Relaxed structures: CrMoO6

In CrMoO6, every Mo atom was replaced by S, Se, Te or Re. Each began in the structure of CrMoO6, and the atoms and the lattice relaxed within its symmetry.

CrReO6 (P4mm), held on the lattice of CrMoO6, spin-polarized, relaxed in PBEsol (VASP):
{"group": "P4mm", "cell": {"a": 5.065, "c": 4.186}, "sites": [["Cr", "1a", 0, 0, 0.0971], ["O", "1a", 0, 0, 0.472], ["O", "1b", 0.5, 0.5, 0.5072], ["O", "4d", 0.2461, 0.2461, 0.0006], ["Re", "1b", 0.5, 0.5, 0.9212]]}
